Relaxed structures: AlAs

Hydrostatic pressure was applied to AlAs. The atoms and the lattice relaxed at each pressure.

AlAs (F-43m), at 1.5 GPa, relaxed in SCAN (VASP):
{"group": "F-43m", "cell": {"a": 5.635}, "sites": [["Al", "4a", 0, 0, 0], ["As", "4d", 0.25, 0.25, 0.75]]}

AlAs (F-43m), at 3 GPa, relaxed in SCAN (VASP):
{"group": "F-43m", "cell": {"a": 5.603}, "sites": [["Al", "4a", 0, 0, 0], ["As", "4d", 0.25, 0.25, 0.75]]}

AlAs (F-43m), at 4.5 GPa, relaxed in PBEsol (VASP):
{"group": "F-43m", "cell": {"a": 5.577}, "sites": [["Al", "4a", 0, 0, 0], ["As", "4d", 0.25, 0.25, 0.75]]}

AlAs (F-43m), at 4.5 GPa, relaxed in SCAN (VASP):
{"group": "F-43m", "cell": {"a": 5.572}, "sites": [["Al", "4a", 0, 0, 0], ["As", "4d", 0.25, 0.25, 0.75]]}

AlAs (F-43m), at 6 GPa, relaxed in PBEsol (VASP):
{"group": "F-43m", "cell": {"a": 5.548}, "sites": [["Al", "4a", 0, 0, 0], ["As", "4d", 0.25, 0.25, 0.75]]}

AlAs (F-43m), at 6 GPa, relaxed in LDA (Quantum ESPRESSO):
{"group": "F-43m", "cell": {"a": 5.509}, "sites": [["Al", "4a", 0, 0, 0], ["As", "4d", 0.25, 0.25, 0.75]]}

AlAs (F-43m), at 6 GPa, relaxed in SCAN (VASP):
{"group": "F-43m", "cell": {"a": 5.544}, "sites": [["Al", "4a", 0, 0, 0], ["As", "4d", 0.25, 0.25, 0.75]]}
